Relaxed structures: AlN

In AlN, a fraction x of the N atoms was replaced by As. Every composition used one cell of 12 atoms with 6 of these sites, and the atoms and the lattice relaxed.

AlN (P63mc), relaxed in r2SCAN (VASP):
{"group": "P6_3mc", "cell": {"a": 3.105, "c": 4.975}, "sites": [["Al", "2b", "1/3", "2/3", 0.4983], ["N", "2b", "1/3", "2/3", 0.1167]]}

AlN (P63mc), relaxed in BLYP (our DFT code):
{"group": "P6_3mc", "cell": {"a": 3.143, "c": 5.054}, "sites": [["Al", "2b", "1/3", "2/3", 0.4978], ["N", "2b", "1/3", "2/3", 0.1172]]}

AlN (P63mc), relaxed in SG4 (VASP):
{"group": "P6_3mc", "cell": {"a": 3.107, "c": 4.971}, "sites": [["Al", "2b", "1/3", "2/3", 0.4986], ["N", "2b", "1/3", "2/3", 0.1164]]}

AlN (P63mc), relaxed in TPSS (VASP):
{"group": "P6_3mc", "cell": {"a": 3.12, "c": 4.999}, "sites": [["Al", "2b", "1/3", "2/3", 0.5017], ["N", "2b", "1/3", "2/3", 0.8833]]}

Al6AsN5 (P31m), relaxed in PBEsol (VASP):
{"group": "P31m", "cell": {"a": 5.64, "c": 5.202}, "sites": [["Al", "1a", 0, 0, 0.909], ["Al", "2b", "1/3", "2/3", 0.0156], ["Al", "3c", 0, 0.6045, 0.5216], ["As", "1a", 0, 0, 0.3798], ["N", "2b", "1/3", "2/3", 0.3848], ["N", "3c", 0, 0.6441, 0.8852]]}

Al6AsN5 (P31m), relaxed in SG4 (VASP):
{"group": "P31m", "cell": {"a": 5.626, "c": 5.19}, "sites": [["Al", "1a", 0, 0, 0.9065], ["Al", "2b", "1/3", "2/3", 0.016], ["Al", "3c", 0, 0.6033, 0.5221], ["As", "1a", 0, 0, 0.3792], ["N", "2b", "1/3", "2/3", 0.3846], ["N", "3c", 0, 0.6439, 0.8856]]}

Al2AsN (Cm), relaxed in r2SCAN (VASP):
{"group": "Cm", "cell": {"a": 6.189, "b": 10.542, "c": 5.675, "beta": 90.17}, "sites": [["Al", "2a", 0.1119, 0.5, 0.5415], ["Al", "2a", 0.4384, 0.5, 0.9593], ["Al", "4b", 0.0217, 0.3596, 0.0484], ["Al", "4b", 0.204, 0.1975, 0.4549], ["As", "2a", 0.4874, 0.5, 0.3864], ["As", "4b", 0.1741, 0.1742, 0.8801], ["N", "2a", 0.1412, 0.5, 0.8868], ["N", "4b", 0.0107, 0.3437, 0.3846]]}

Al2AsN (Cm), relaxed in BLYP (our DFT code):
{"group": "Cm", "cell": {"a": 6.279, "b": 10.734, "c": 5.786, "beta": 90.11}, "sites": [["Al", "2a", 0.1143, 0.5, 0.5394], ["Al", "2a", 0.4383, 0.5, 0.9612], ["Al", "4b", 0.0209, 0.3593, 0.0471], ["Al", "4b", 0.2034, 0.1966, 0.4585], ["As", "2a", 0.4886, 0.5, 0.3841], ["As", "4b", 0.1728, 0.174, 0.8803], ["N", "2a", 0.1416, 0.5, 0.8874], ["N", "4b", 0.0114, 0.3435, 0.383]]}

Al2AsN (Cm), relaxed in SG4 (VASP):
{"group": "Cm", "cell": {"a": 6.189, "b": 10.516, "c": 5.646, "beta": 90.3}, "sites": [["Al", "2a", 0.0582, 0, 0.456], ["Al", "2a", 0.2306, 0.5, 0.0443], ["Al", "4b", 0.1443, 0.1397, 0.9494], ["Al", "4b", 0.4599, 0.1996, 0.5496], ["As", "2a", 0.1794, 0.5, 0.6108], ["As", "4b", 0.4924, 0.1743, 0.1203], ["N", "2a", 0.0278, 0, 0.1139], ["N", "4b", 0.1554, 0.1557, 0.6133]]}

Al2AsN (Cm), relaxed in TPSS (VASP):
{"group": "Cm", "cell": {"a": 6.218, "b": 10.574, "c": 5.697, "beta": 90.23}, "sites": [["Al", "2a", 0.0574, 0, 0.4568], ["Al", "2a", 0.2296, 0.5, 0.043], ["Al", "4b", 0.1445, 0.1399, 0.9504], ["Al", "4b", 0.4608, 0.1989, 0.5462], ["As", "2a", 0.1797, 0.5, 0.6133], ["As", "4b", 0.4923, 0.1743, 0.1201], ["N", "2a", 0.0265, 0, 0.1137], ["N", "4b", 0.1558, 0.156, 0.6149]]}

Al6As5N (P31m), relaxed in PBEsol (VASP):
{"group": "P31m", "cell": {"a": 6.663, "c": 6.287}, "sites": [["Al", "1a", 0, 0, 0.5763], ["Al", "2b", "1/3", "2/3", 0.4933], ["Al", "3c", 0, 0.2774, 0.9875], ["As", "2b", "1/3", "2/3", 0.8831], ["As", "3c", 0, 0.3124, 0.3781], ["N", "1a", 0, 0, 0.8842]]}

Al6As5N (P31m), relaxed in SG4 (VASP):
{"group": "P31m", "cell": {"a": 6.644, "c": 6.268}, "sites": [["Al", "1a", 0, 0, 0.5771], ["Al", "2b", "1/3", "2/3", 0.4934], ["Al", "3c", 0, 0.2769, 0.987], ["As", "2b", "1/3", "2/3", 0.8838], ["As", "3c", 0, 0.312, 0.3777], ["N", "1a", 0, 0, 0.8843]]}

AlAs (P63mc), relaxed in r2SCAN (VASP):
{"group": "P6_3mc", "cell": {"a": 4.005, "c": 6.588}, "sites": [["Al", "2b", "1/3", "2/3", 0.5053], ["As", "2b", "1/3", "2/3", 0.8797]]}

AlAs (P63mc), relaxed in BLYP (our DFT code):
{"group": "P6_3mc", "cell": {"a": 4.089, "c": 6.726}, "sites": [["Al", "2b", "1/3", "2/3", 0.5053], ["As", "2b", "1/3", "2/3", 0.8797]]}

AlAs (P63mc), relaxed in SG4 (VASP):
{"group": "P6_3mc", "cell": {"a": 3.998, "c": 6.57}, "sites": [["Al", "2b", "1/3", "2/3", 0.5052], ["As", "2b", "1/3", "2/3", 0.8798]]}

AlAs (P63mc), relaxed in TPSS (VASP):
{"group": "P6_3mc", "cell": {"a": 4.028, "c": 6.617}, "sites": [["Al", "2b", "1/3", "2/3", 0.4948], ["As", "2b", "1/3", "2/3", 0.1202]]}
